Relaxed structures: ZnSnO3

The amount of Ta in ZnSnO3 was varied, by putting it in place of one Sn atom in cells of 70, 40 and 20 atoms. In each cell the atoms and the lattice relaxed.

ZnSnO3 (R-3), relaxed in LDA+U (VASP):
{"group": "R-3", "cell": {"a": 5.22, "c": 13.746}, "sites": [["O", "18f", 0.0001, 0.3015, 0.7502], ["Sn", "6c", 0, 0, 0.3531], ["Zn", "6c", 0, 0, 0.1386]]}

ZnSnO3 (R-3), relaxed in r2SCAN+SOC (our DFT code):
{"group": "R-3", "cell": {"a": 5.299, "c": 14.059}, "sites": [["O", "18f", 0.0074, 0.3061, 0.2519], ["Sn", "6c", 0, 0, 0.3503], ["Zn", "6c", 0, 0, 0.1352]]}

Ta substituting for Sn in ZnSnO3 (R-3), 7.14% Ta, relaxed in r2SCAN (our DFT code):
{"group": "R3", "cell": {"a": 14.048, "c": 14.085}, "sites": [["O", "9b", 0.0026, 0.3229, 0.4146], ["O", "9b", 0.0153, 0.6689, 0.251], ["O", "9b", 0.0365, 0.5701, 0.4134], ["O", "9b", 0.0372, 0.9001, 0.5893], ["O", "9b", 0.0458, 0.9158, 0.2524], ["O", "9b", 0.0513, 0.5609, 0.0829], ["O", "9b", 0.0597, 0.5853, 0.7476], ["O", "9b", 0.0607, 0.9065, 0.9176], ["O", "9b", 0.1276, 0.0459, 0.7475], ["O", "9b", 0.1325, 0.3679, 0.9185], ["O", "9b", 0.1403, 0.3911, 0.5842], ["O", "9b", 0.1454, 0.0376, 0.4161], ["O", "9b", 0.1542, 0.0611, 0.081], ["O", "9b", 0.157, 0.3838, 0.2528], ["Sn", "3a", 0, 0, 0.3513], ["Sn", "9b", 0.0467, 0.2375, 0.3157], ["Sn", "9b", 0.0472, 0.2378, 0.0171], ["Sn", "9b", 0.1424, 0.7159, 0.3518], ["Sn", "9b", 0.1428, 0.7148, 0.6485], ["Ta", "3a", 0, 0, 0.6501], ["Zn", "3a", 0, 0, 0.1351], ["Zn", "3a", 0, 0, 0.8685], ["Zn", "9b", 0.0464, 0.2387, 0.5291], ["Zn", "9b", 0.0479, 0.2377, 0.803], ["Zn", "9b", 0.1416, 0.7163, 0.1332], ["Zn", "9b", 0.1432, 0.7137, 0.8644]]}

Ta substituting for Sn in ZnSnO3 (R-3), 7.14% Ta, relaxed in PBEsol (our DFT code):
{"group": "R3", "cell": {"a": 14.065, "c": 14.053}, "sites": [["O", "9b", 0.0031, 0.3231, 0.4152], ["O", "9b", 0.0157, 0.6695, 0.2503], ["O", "9b", 0.0362, 0.5696, 0.414], ["O", "9b", 0.0374, 0.9004, 0.589], ["O", "9b", 0.0453, 0.9158, 0.2518], ["O", "9b", 0.0519, 0.5611, 0.0835], ["O", "9b", 0.0598, 0.5858, 0.7483], ["O", "9b", 0.0611, 0.907, 0.9169], ["O", "9b", 0.127, 0.0454, 0.748], ["O", "9b", 0.1327, 0.3675, 0.9178], ["O", "9b", 0.1398, 0.3909, 0.5835], ["O", "9b", 0.146, 0.0378, 0.4167], ["O", "9b", 0.1541, 0.0616, 0.0816], ["O", "9b", 0.1574, 0.3843, 0.252], ["Sn", "3a", 0, 0, 0.352], ["Sn", "9b", 0.0468, 0.2375, 0.3151], ["Sn", "9b", 0.0471, 0.2377, 0.0177], ["Sn", "9b", 0.1426, 0.7159, 0.3524], ["Sn", "9b", 0.1427, 0.7148, 0.6479], ["Ta", "3a", 0, 0, 0.65], ["Zn", "3a", 0, 0, 0.135], ["Zn", "3a", 0, 0, 0.8687], ["Zn", "9b", 0.0466, 0.2382, 0.5292], ["Zn", "9b", 0.0476, 0.2374, 0.8029], ["Zn", "9b", 0.1415, 0.7164, 0.133], ["Zn", "9b", 0.1432, 0.7137, 0.8645]]}

Ta substituting for Sn in ZnSnO3 (R-3), 7.14% Ta, relaxed in r2SCAN+SOC (our DFT code):
{"group": "R3", "cell": {"a": 14.047, "c": 14.085}, "sites": [["O", "9b", 0.0026, 0.3229, 0.4146], ["O", "9b", 0.0153, 0.6689, 0.251], ["O", "9b", 0.0365, 0.5701, 0.4134], ["O", "9b", 0.0372, 0.9001, 0.5893], ["O", "9b", 0.0458, 0.9158, 0.2524], ["O", "9b", 0.0513, 0.5609, 0.0829], ["O", "9b", 0.0597, 0.5853, 0.7476], ["O", "9b", 0.0607, 0.9065, 0.9176], ["O", "9b", 0.1276, 0.0459, 0.7475], ["O", "9b", 0.1325, 0.3679, 0.9185], ["O", "9b", 0.1403, 0.3911, 0.5842], ["O", "9b", 0.1454, 0.0376, 0.4161], ["O", "9b", 0.1542, 0.0611, 0.081], ["O", "9b", 0.157, 0.3838, 0.2528], ["Sn", "3a", 0, 0, 0.3513], ["Sn", "9b", 0.0467, 0.2375, 0.3157], ["Sn", "9b", 0.0472, 0.2378, 0.0171], ["Sn", "9b", 0.1424, 0.7158, 0.3518], ["Sn", "9b", 0.1428, 0.7148, 0.6485], ["Ta", "3a", 0, 0, 0.6501], ["Zn", "3a", 0, 0, 0.1351], ["Zn", "3a", 0, 0, 0.8685], ["Zn", "9b", 0.0465, 0.2386, 0.5291], ["Zn", "9b", 0.0478, 0.2377, 0.803], ["Zn", "9b", 0.1416, 0.7164, 0.1332], ["Zn", "9b", 0.1432, 0.7137, 0.8644]]}

Ta substituting for Sn in ZnSnO3 (R-3), 7.14% Ta, relaxed in HSE06 (our DFT code):
{"group": "R3", "cell": {"a": 14.035, "c": 14.151}, "sites": [["O", "9b", 0.0018, 0.3225, 0.4138], ["O", "9b", 0.0147, 0.6682, 0.2519], ["O", "9b", 0.0364, 0.5705, 0.4128], ["O", "9b", 0.037, 0.9002, 0.59], ["O", "9b", 0.0463, 0.9161, 0.2532], ["O", "9b", 0.0507, 0.5606, 0.0822], ["O", "9b", 0.0601, 0.585, 0.7468], ["O", "9b", 0.0604, 0.9058, 0.9184], ["O", "9b", 0.1278, 0.0464, 0.7467], ["O", "9b", 0.1323, 0.3683, 0.9193], ["O", "9b", 0.141, 0.3916, 0.585], ["O", "9b", 0.1449, 0.0372, 0.4152], ["O", "9b", 0.1543, 0.0606, 0.0801], ["O", "9b", 0.1566, 0.383, 0.2534], ["Sn", "3a", 0, 0, 0.3507], ["Sn", "9b", 0.0468, 0.2375, 0.3165], ["Sn", "9b", 0.0472, 0.2378, 0.0162], ["Sn", "9b", 0.1423, 0.7158, 0.3512], ["Sn", "9b", 0.1429, 0.7148, 0.6493], ["Ta", "3a", 0, 0, 0.6508], ["Zn", "3a", 0, 0, 0.1349], ["Zn", "3a", 0, 0, 0.869], ["Zn", "9b", 0.0463, 0.2387, 0.5294], ["Zn", "9b", 0.0481, 0.2379, 0.8025], ["Zn", "9b", 0.1416, 0.7164, 0.1326], ["Zn", "9b", 0.1431, 0.7137, 0.8648]]}

Ta substituting for Sn in ZnSnO3 (R-3), 7.14% Ta, relaxed in WC (SIESTA):
{"group": "R3", "cell": {"a": 14.182, "c": 14.01}, "sites": [["O", "9b", 0.0044, 0.3229, 0.4162], ["O", "9b", 0.0175, 0.6706, 0.2492], ["O", "9b", 0.035, 0.5686, 0.4154], ["O", "9b", 0.0365, 0.9005, 0.5879], ["O", "9b", 0.0441, 0.916, 0.2502], ["O", "9b", 0.0535, 0.5612, 0.0848], ["O", "9b", 0.0598, 0.5871, 0.7496], ["O", "9b", 0.0624, 0.9082, 0.9157], ["O", "9b", 0.1249, 0.0435, 0.7486], ["O", "9b", 0.1325, 0.3659, 0.9163], ["O", "9b", 0.1387, 0.3911, 0.5821], ["O", "9b", 0.1473, 0.0377, 0.4175], ["O", "9b", 0.1543, 0.063, 0.0829], ["O", "9b", 0.1588, 0.3854, 0.2506], ["Sn", "3a", 0, 0, 0.3546], ["Sn", "9b", 0.0465, 0.2373, 0.3121], ["Sn", "9b", 0.0472, 0.2378, 0.0204], ["Sn", "9b", 0.1427, 0.7148, 0.6453], ["Sn", "9b", 0.1429, 0.7163, 0.3555], ["Ta", "3a", 0, 0, 0.6484], ["Zn", "3a", 0, 0, 0.1352], ["Zn", "3a", 0, 0, 0.8695], ["Zn", "9b", 0.0468, 0.2378, 0.5294], ["Zn", "9b", 0.0473, 0.2372, 0.8028], ["Zn", "9b", 0.1419, 0.7164, 0.1338], ["Zn", "9b", 0.1426, 0.7134, 0.8644]]}

Ta substituting for Sn in ZnSnO3 (R-3), 12.5% Ta, relaxed in r2SCAN (our DFT code):
{"group": "R3", "cell": {"a": 10.634, "c": 14.096}, "sites": [["O", "9b", 0.0006, 0.3485, 0.7479], ["O", "9b", 0.0075, 0.857, 0.7476], ["O", "9b", 0.0114, 0.1683, 0.5894], ["O", "9b", 0.0161, 0.8316, 0.0815], ["O", "9b", 0.0199, 0.6837, 0.5848], ["O", "9b", 0.152, 0.002, 0.2517], ["O", "9b", 0.1615, 0.4798, 0.5843], ["O", "9b", 0.1679, 0.6824, 0.0817], ["Sn", "3a", 0, 0, 0.3516], ["Sn", "9b", 0.167, 0.8322, 0.9816], ["Sn", "9b", 0.1677, 0.3362, 0.6854], ["Ta", "3a", 0, 0, 0.6488], ["Zn", "3a", 0, 0, 0.1373], ["Zn", "3a", 0, 0, 0.8678], ["Zn", "9b", 0.0014, 0.5025, 0.8622], ["Zn", "9b", 0.1671, 0.8283, 0.4667]]}

Ta substituting for Sn in ZnSnO3 (R-3), 12.5% Ta, relaxed in PBEsol (our DFT code):
{"group": "R3", "cell": {"a": 10.644, "c": 14.065}, "sites": [["O", "9b", 0.0072, 0.8576, 0.7482], ["O", "9b", 0.0108, 0.1678, 0.5892], ["O", "9b", 0.0153, 0.3336, 0.0818], ["O", "9b", 0.0167, 0.8321, 0.082], ["O", "9b", 0.0202, 0.6846, 0.5841], ["O", "9b", 0.1514, 0.0013, 0.251], ["O", "9b", 0.162, 0.4796, 0.5835], ["O", "9b", 0.1672, 0.6823, 0.0823], ["Sn", "3a", 0, 0, 0.3522], ["Sn", "9b", 0.1669, 0.8321, 0.981], ["Sn", "9b", 0.1675, 0.3361, 0.686], ["Ta", "3a", 0, 0, 0.6487], ["Zn", "3a", 0, 0, 0.1372], ["Zn", "3a", 0, 0, 0.8682], ["Zn", "9b", 0.0008, 0.502, 0.8622], ["Zn", "9b", 0.1672, 0.8278, 0.4666]]}

Ta substituting for Sn in ZnSnO3 (R-3), 12.5% Ta, relaxed in r2SCAN+SOC (our DFT code):
{"group": "R3", "cell": {"a": 10.633, "c": 14.096}, "sites": [["O", "9b", 0.0006, 0.3485, 0.7479], ["O", "9b", 0.0075, 0.857, 0.7476], ["O", "9b", 0.0113, 0.1682, 0.5894], ["O", "9b", 0.0161, 0.8316, 0.0814], ["O", "9b", 0.0199, 0.6837, 0.5848], ["O", "9b", 0.152, 0.002, 0.2517], ["O", "9b", 0.1615, 0.4798, 0.5843], ["O", "9b", 0.1679, 0.6824, 0.0817], ["Sn", "3a", 0, 0, 0.3517], ["Sn", "9b", 0.167, 0.8322, 0.9816], ["Sn", "9b", 0.1677, 0.3362, 0.6854], ["Ta", "3a", 0, 0, 0.6488], ["Zn", "3a", 0, 0, 0.1373], ["Zn", "3a", 0, 0, 0.8678], ["Zn", "9b", 0.0014, 0.5025, 0.8622], ["Zn", "9b", 0.1671, 0.8283, 0.4667]]}

Ta substituting for Sn in ZnSnO3 (R-3), 12.5% Ta, relaxed in HSE06 (our DFT code):
{"group": "R3", "cell": {"a": 10.626, "c": 14.171}, "sites": [["O", "9b", 0.0017, 0.3486, 0.747], ["O", "9b", 0.0082, 0.8571, 0.7468], ["O", "9b", 0.0112, 0.1677, 0.5902], ["O", "9b", 0.0155, 0.8306, 0.0809], ["O", "9b", 0.0202, 0.683, 0.5857], ["O", "9b", 0.1526, 0.0027, 0.2526], ["O", "9b", 0.1608, 0.4796, 0.5851], ["O", "9b", 0.1688, 0.6826, 0.0811], ["Sn", "3a", 0, 0, 0.3509], ["Sn", "9b", 0.1671, 0.8323, 0.9824], ["Sn", "9b", 0.1678, 0.3363, 0.6845], ["Ta", "3a", 0, 0, 0.6494], ["Zn", "3a", 0, 0, 0.1371], ["Zn", "3a", 0, 0, 0.8687], ["Zn", "9b", 0.0019, 0.5032, 0.8624], ["Zn", "9b", 0.1673, 0.8284, 0.466]]}

Ta substituting for Sn in ZnSnO3 (R-3), 12.5% Ta, relaxed in WC (SIESTA):
{"group": "R3", "cell": {"a": 10.727, "c": 14.019}, "sites": [["O", "9b", 0.0003, 0.1495, 0.2497], ["O", "9b", 0.0057, 0.8591, 0.749], ["O", "9b", 0.0117, 0.1672, 0.588], ["O", "9b", 0.0176, 0.3353, 0.0831], ["O", "9b", 0.0188, 0.8336, 0.0829], ["O", "9b", 0.021, 0.6868, 0.5826], ["O", "9b", 0.1629, 0.4782, 0.5822], ["O", "9b", 0.1657, 0.6831, 0.0833], ["Sn", "3a", 0, 0, 0.3552], ["Sn", "9b", 0.1668, 0.8318, 0.9779], ["Sn", "9b", 0.1674, 0.3359, 0.689], ["Ta", "3a", 0, 0, 0.6473], ["Zn", "3a", 0, 0, 0.1376], ["Zn", "3a", 0, 0, 0.8688], ["Zn", "9b", 0.1657, 0.832, 0.1954], ["Zn", "9b", 0.1669, 0.8276, 0.4672]]}

Ta substituting for Sn in ZnSnO3 (R-3), 25% Ta, relaxed in r2SCAN (our DFT code):
20
Lattice="2.6681 4.6213 0 2.6681 -4.6213 0 0 -3.0809 -9.3506" pbc="T T T"
Sn 2.668 -4.621 -9.09
O 1.888 -2.939 -8.185
O 4.269 -1.517 -8.185
O 1.847 -0.165 -8.185
Zn 2.668 1.54 -7.518
Zn 2.668 -1.54 -6.625
O 3.673 -3.187 -5.802
O 0.74 -1.587 -5.802
O 3.592 0.153 -5.802
Ta 2.668 -4.621 -4.971
Sn 2.668 1.54 -4.305
O 1.926 -3.256 -3.566
O 4.525 -1.325 -3.566
O 1.553 -0.04 -3.566
Zn 2.668 -1.54 -2.75
Zn 2.668 -4.621 -1.908
O 3.498 -2.919 -1.139
O 1.059 -1.57 -1.139
O 3.447 -0.133 -1.139
Sn 2.668 1.54 -0.26

Ta substituting for Sn in ZnSnO3 (R-3), 25% Ta, relaxed in PBEsol (our DFT code):
20
Lattice="2.6691 4.623 0 2.6691 -4.623 0 0 -3.082 -9.3378" pbc="T T T"
Sn 2.669 -4.623 -9.066
O 1.885 -2.932 -8.164
O 4.266 -1.525 -8.164
O 1.856 -0.166 -8.164
Zn 2.669 1.541 -7.518
Zn 2.669 -1.541 -6.618
O 3.668 -3.19 -5.8
O 0.742 -1.582 -5.8
O 3.597 0.149 -5.8
Ta 2.669 -4.623 -4.964
Sn 2.669 1.541 -4.298
O 1.931 -3.26 -3.556
O 4.527 -1.321 -3.556
O 1.55 -0.042 -3.556
Zn 2.669 -1.541 -2.741
Zn 2.669 -4.623 -1.901
O 3.491 -2.919 -1.147
O 1.065 -1.564 -1.147
O 3.451 -0.14 -1.147
Sn 2.669 1.541 -0.27

Ta substituting for Sn in ZnSnO3 (R-3), 25% Ta, relaxed in LDA+U (VASP):
20
Lattice="2.6244 4.5456 0 2.6244 -4.5456 0 0 -3.0304 -9.1132" pbc="T T T"
Sn 2.624 -4.546 -8.819
O 1.823 -2.872 -7.957
O 4.2 -1.531 -7.957
O 1.85 -0.143 -7.957
Zn 2.624 1.515 -7.206
Zn 2.624 -1.515 -6.478
O 3.62 -3.102 -5.702
O 0.753 -1.584 -5.702
O 3.5 0.14 -5.702
Ta 2.624 -4.546 -4.891
Sn 2.624 1.515 -4.102
O 1.971 -3.182 -3.465
O 4.395 -1.247 -3.465
O 1.507 -0.116 -3.465
Zn 2.624 -1.515 -2.647
Zn 2.624 -4.546 -1.909
O 3.415 -2.882 -1.143
O 1.045 -1.517 -1.143
O 3.413 -0.147 -1.143
Sn 2.624 1.515 -0.279

Ta substituting for Sn in ZnSnO3 (R-3), 25% Ta, relaxed in r2SCAN+SOC (our DFT code):
20
Lattice="2.6676 4.6204 0 2.6676 -4.6204 0 0 -3.0803 -9.3497" pbc="T T T"
Sn 2.668 -4.62 -9.089
O 1.887 -2.939 -8.184
O 4.269 -1.517 -8.184
O 1.847 -0.165 -8.184
Zn 2.668 1.54 -7.516
Zn 2.668 -1.54 -6.623
O 3.672 -3.186 -5.802
O 0.74 -1.587 -5.802
O 3.591 0.153 -5.802
Ta 2.668 -4.62 -4.97
Sn 2.668 1.54 -4.305
O 1.925 -3.256 -3.566
O 4.524 -1.325 -3.566
O 1.553 -0.04 -3.566
Zn 2.668 -1.54 -2.751
Zn 2.668 -4.62 -1.908
O 3.498 -2.918 -1.139
O 1.059 -1.57 -1.139
O 3.446 -0.132 -1.139
Sn 2.668 1.54 -0.259

Ta substituting for Sn in ZnSnO3 (R-3), 25% Ta, relaxed in WC (SIESTA):
20
Lattice="2.6866 4.6533 0 2.6866 -4.6533 0 0 -3.1022 -9.303" pbc="T T T"
Sn 2.687 -4.653 -8.989
O 1.889 -2.933 -8.119
O 4.282 -1.551 -8.119
O 1.889 -0.169 -8.119
Zn 2.687 1.551 -7.432
Zn 2.687 -1.551 -6.578
O 3.697 -3.225 -5.807
O 0.732 -1.589 -5.807
O 3.631 0.16 -5.807
Ta 2.687 -4.653 -4.977
Sn 2.687 1.551 -4.216
O 1.992 -3.288 -3.548
O 4.538 -1.284 -3.548
O 1.529 -0.082 -3.548
Zn 2.687 -1.551 -2.734
Zn 2.687 -4.653 -1.894
O 3.502 -2.929 -1.164
O 1.086 -1.568 -1.164
O 3.472 -0.156 -1.164
Sn 2.687 1.551 -0.296
